Relaxed structures: LaNiO3

In LaNiO3, one O atom in 24 was replaced by H or Br. All runs used one cell of 40 atoms, in which the atoms and the lattice relaxed.

LaNiO3 (R-3c), spin-polarized, relaxed in HSE06:
{"group": "R-3c", "cell": {"a": 5.462, "c": 13.072}, "sites": [["La", "6a", 0, 0, 0.25], ["Ni", "6b", 0, 0, 0], ["O", "18e", 0, 0.4457, 0.75]]}

H substituting for O in LaNiO3 (R-3c), 1 in 24, spin-polarized, relaxed in r2SCAN:
40
Lattice="-5.4673 -3.165 4.3858 -5.4673 3.165 -4.3858 0 -6.2557 -4.331" pbc="T T T"
Ni -5.468 0.016 -6.562
O -6.608 -5.334 -5.522
La -5.45 -3.141 -5.452
O -2.988 -3.068 -5.495
O -6.656 -1.025 -5.461
Ni -2.737 -1.537 -4.346
O -6.99 -6.887 -3.415
O -4.332 -2.092 -3.253
La -5.486 0.041 -3.348
O -7.943 0.059 -3.334
O -4.283 2.13 -3.283
O -1.513 -6.756 -3.248
O -10.578 -4.692 -3.248
La -8.14 -4.692 -3.248
O -5.315 -4.692 -3.248
La -2.795 -4.692 -3.248
O -1.513 -2.627 -3.249
O -6.99 -2.496 -3.081
Ni -2.736 1.574 -2.2
Ni -5.474 -3.051 -2.103
O -9.427 -3.647 -1.083
O -3.971 -3.642 -1.136
La -8.238 -1.564 -1.083
H -5.568 -1.564 -1.083
La -2.718 -1.564 -1.083
O -0.283 -1.564 -1.083
O -9.427 0.519 -1.083
O -6.656 -8.359 -1.035
O -2.988 -6.315 -1.002
La -5.45 -6.242 -1.045
O -6.608 -4.05 -0.974
O -3.971 0.514 -1.03
Ni -5.474 -0.077 -0.063
Ni -2.736 -4.702 0.035
Ni -5.468 -9.4 0.066
O -4.283 -5.257 1.118
O -4.332 -1.036 1.088
O -7.943 -3.187 1.169
La -5.486 -3.169 1.183
Ni -2.737 -1.591 2.181

H substituting for O in LaNiO3 (R-3c), 1 in 24, spin-polarized, relaxed in PBEsol (doubtful):
40
Lattice="-5.4304 -3.1338 4.3362 -5.4304 3.1338 -4.3362 0 -6.168 -4.2632" pbc="T T T"
O -6.662 -5.228 -5.377
La -5.434 -3.076 -5.36
O -2.996 -3.039 -5.389
O -6.682 -0.976 -5.419
Ni -0.003 -6.148 -4.252
Ni -2.72 -1.507 -4.291
O -6.916 -6.804 -3.253
O -7.851 0.04 -3.255
La -5.428 0.062 -3.295
O -4.186 2.13 -3.276
O -1.481 -6.71 -3.155
O -10.522 -4.626 -3.197
La -8.099 -4.626 -3.197
O -5.242 -4.626 -3.197
La -2.77 -4.626 -3.197
O -1.481 -2.542 -3.24
O -4.216 -2.048 -3.176
O -6.916 -2.448 -3.142
Ni -2.721 1.558 -2.177
Ni -0.003 -3.104 -2.143
Ni -5.439 -3 -2.068
La -8.174 -1.542 -1.066
H -5.544 -1.542 -1.066
La -2.689 -1.542 -1.066
O -0.26 -1.542 -1.066
O -9.389 0.548 -1.114
O -3.975 0.533 -1.112
O -6.682 -8.276 -0.976
La -5.434 -6.176 -1.035
O -2.996 -6.213 -1.006
O -6.662 -4.024 -1.017
O -9.389 -3.632 -1.018
O -3.975 -3.617 -1.019
Ni -5.439 -0.084 -0.063
Ni -2.721 -4.642 0.045
O -4.216 -1.036 1.044
O -4.186 -5.214 1.144
O -7.851 -3.124 1.123
La -5.428 -3.146 1.163
Ni -2.72 -1.577 2.159

H substituting for O in LaNiO3 (R-3c), 1 in 24, spin-polarized, relaxed in HSE06:
40
Lattice="-5.4832 -3.174 4.3761 -5.4832 3.174 -4.3761 0 -6.28 -4.326" pbc="T T T"
Ni -5.484 0.017 -6.546
O -6.634 -5.3 -5.456
O -3.038 -3.104 -5.452
O -6.646 -1.023 -5.477
La -5.456 -3.142 -5.44
Ni -2.749 -1.547 -4.338
O -6.997 -6.852 -3.372
O -1.482 -6.761 -3.255
O -7.927 0.028 -3.285
La -5.506 0.06 -3.336
O -4.322 2.149 -3.31
O -10.596 -4.71 -3.245
La -8.183 -4.71 -3.245
O -5.185 -4.71 -3.245
La -2.749 -4.71 -3.245
O -1.482 -2.659 -3.234
O -4.343 -2.058 -3.194
O -6.997 -2.568 -3.117
Ni -2.743 1.581 -2.194
Ni -5.488 -3.107 -2.127
O -9.489 -3.626 -1.088
O -4.015 -3.61 -1.075
La -8.277 -1.57 -1.082
H -5.674 -1.57 -1.082
La -2.743 -1.57 -1.082
O -0.317 -1.57 -1.082
O -9.489 0.486 -1.075
O -4.015 0.47 -1.088
O -6.646 -8.397 -1.012
La -5.456 -6.278 -1.049
O -3.038 -6.316 -1.037
O -6.634 -4.12 -1.033
Ni -2.743 -4.721 0.031
Ni -5.488 -0.033 -0.036
Ni -5.484 -9.437 0.057
O -4.343 -1.082 1.031
O -4.322 -5.289 1.147
O -7.927 -3.168 1.122
La -5.506 -3.2 1.173
Ni -2.749 -1.593 2.175

Br substituting for O in LaNiO3 (R-3c), 1 in 24, spin-polarized, relaxed in r2SCAN:
40
Lattice="-5.5199 -3.198 4.4093 -5.5199 3.198 -4.4093 0 -6.477 -4.4685" pbc="T T T"
Ni -8.282 -4.874 -6.662
O -6.713 -5.232 -5.559
La -5.485 -3.17 -5.496
O -3.051 -3.304 -5.397
O -6.738 -1.026 -5.439
Ni -0.037 -6.446 -4.448
Ni -5.467 -6.283 -4.369
Ni -8.264 -1.67 -4.443
O -1.613 -7.152 -3.487
O -7.026 -2.874 -3.466
O -10.928 -4.858 -3.351
La -8.334 -4.858 -3.351
O -4.971 -4.858 -3.351
La -2.618 -4.858 -3.351
O -4.282 -2.048 -3.367
La -5.566 0.145 -3.395
O -4.284 2.217 -3.265
O -7.026 -6.841 -3.237
O -1.613 -2.564 -3.216
O -7.992 -0.091 -3.149
Ni -8.264 -8.046 -2.26
Ni -5.467 -3.433 -2.333
Ni -0.037 -3.27 -2.255
O -6.738 -8.69 -1.264
O -3.051 -6.411 -1.306
La -5.485 -6.545 -1.207
O -9.481 -3.902 -1.22
O -6.713 -4.483 -1.144
O -3.93 -3.759 -1.089
La -8.694 -1.619 -1.117
Br -5.919 -1.619 -1.117
La -2.748 -1.619 -1.117
O -0.163 -1.619 -1.117
O -3.93 0.52 -1.145
O -9.481 0.664 -1.014
Ni -8.282 -4.841 -0.04
O -7.992 -3.148 0.915
O -4.284 -5.455 1.031
O -4.282 -1.19 1.133
La -5.566 -3.384 1.161

Br substituting for O in LaNiO3 (R-3c), 1 in 24, spin-polarized, relaxed in PBEsol (doubtful):
40
Lattice="-5.4609 -3.1639 4.3499 -5.4609 3.1639 -4.3499 0 -6.4117 -4.4109" pbc="T T T"
Ni -8.188 -4.819 -6.567
O -6.65 -5.22 -5.425
O -2.99 -3.295 -5.382
La -5.422 -3.153 -5.428
O -6.679 -1.006 -5.396
Ni -0.03 -6.384 -4.388
Ni -8.18 -1.652 -4.384
Ni -5.412 -6.229 -4.31
O -1.537 -7.081 -3.428
O -6.932 -2.823 -3.408
La -5.502 0.122 -3.376
O -10.798 -4.809 -3.308
La -8.245 -4.809 -3.308
O -4.913 -4.809 -3.308
La -2.569 -4.809 -3.308
O -4.248 -2.104 -3.311
O -6.932 -6.795 -3.209
O -1.537 -2.537 -3.189
O -7.935 -0.106 -3.16
O -4.228 2.203 -3.243
Ni -5.412 -3.389 -2.307
Ni -8.18 -7.966 -2.232
Ni -0.03 -3.233 -2.229
O -6.679 -8.611 -1.221
La -5.422 -6.464 -1.188
O -2.99 -6.322 -1.234
O -6.65 -4.398 -1.191
O -9.455 -3.848 -1.166
O -3.921 -3.726 -1.07
La -8.588 -1.603 -1.103
Br -5.823 -1.603 -1.103
La -2.713 -1.603 -1.103
O -0.166 -1.603 -1.103
O -3.921 0.521 -1.135
O -9.455 0.643 -1.04
Ni -8.188 -4.799 -0.049
O -4.228 -5.409 1.038
O -7.935 -3.1 0.955
O -4.248 -1.102 1.106
La -5.502 -3.327 1.17

Br substituting for O in LaNiO3 (R-3c), 1 in 24, spin-polarized, relaxed in HSE06:
40
Lattice="-5.5063 -3.1852 4.4101 -5.5063 3.1852 -4.4101 0 -6.5003 -4.505" pbc="T T T"
Ni -8.263 -4.908 -6.704
O -6.678 -5.206 -5.651
O -9.381 -5.792 -5.472
La -5.461 -3.146 -5.475
O -6.729 -1.037 -5.396
O -3.047 -3.3 -5.334
Ni -0.039 -6.467 -4.491
Ni -8.24 -1.692 -4.455
Ni -5.454 -6.293 -4.418
O -7.047 -2.89 -3.492
O -10.971 -4.875 -3.379
La -8.332 -4.875 -3.379
O -4.957 -4.875 -3.379
La -2.604 -4.875 -3.379
O -4.281 -1.99 -3.41
La -5.573 0.195 -3.357
O -7.047 -6.861 -3.265
O -1.678 -2.528 -3.188
O -4.249 2.22 -3.233
O -7.971 -0.076 -3.064
Ni -8.24 -8.058 -2.302
Ni -5.454 -3.458 -2.339
Ni -0.039 -3.284 -2.267
O -6.729 -8.713 -1.361
O -3.047 -6.45 -1.424
La -5.461 -6.604 -1.283
O -9.381 -3.958 -1.285
O -3.887 0.515 -1.173
O -6.678 -4.545 -1.106
O -3.887 -3.765 -1.08
La -8.677 -1.625 -1.126
Br -5.895 -1.625 -1.126
La -2.743 -1.625 -1.126
O -0.12 -1.625 -1.126
Ni -8.263 -4.842 -0.054
O -7.971 -3.174 0.812
O -1.678 -0.722 0.936
O -4.249 -5.471 0.98
La -5.573 -3.445 1.104
O -4.281 -1.26 1.158
